IrAgCu2 (Pmm2)

IrAgCu2 was built from CoAgCu2 (Pmm2; itself made from NiCu by substitution) by replacing Co by Ir.

Method
The geometry is from PBEsol (VASP, 500 eV cutoff) under symmetry constraints. Values from the machine-learned potential PET-OMat-S follow a separate relaxation.

Computing times, on virtual CPUs of a shared Intel Xeon server
Method | k-points | One run
PBEsol (VASP) | 16×10×9 | 2.1 min on 1 CPU
PET-OMat-S | n/a | under 1 s on 1 CPU
One run is the wall time to compute the 4-atom cell from scratch, at fixed geometry with those k-points, plus any analysis of its bands, orbitals and charges, which differs between methods.

The Fermi velocity is from interpolated bands, which at times puts it 10 to 20% too low. The density of states is a broadened average over interpolated bands, and can be 20% or more from the value at the Fermi level itself.

Structure
The crystal is orthorhombic (Pmm2). Its primitive cell in extended XYZ format, in Å:
4
Lattice="0 2.6694 0 0 0 4.278 4.7714 0 0" pbc="T T T"
Ir 1.595 1.335 0
Cu 0.096 1.335 2.139
Cu 2.296 0 2.139
Ag 3.965 0 0

Properties
Property | PBEsol | PET-OMat-S
Formation energy (eV/atom) | 0.257 | 0.238
Volume per atom (Å³) | 13.62 | 14.23
Bulk modulus (GPa) | n/a | 151
Density of states at E_F (states/eV per atom) | 0.76 | n/a
Mean Fermi velocity (10⁵ m/s) | 3.7 | n/a

It has no band gap in PBEsol.

Stability
At 0 K, PET-OMat-S finds no imaginary vibration in a supercell of 64 atoms. In PBEsol it is unstable against its elements.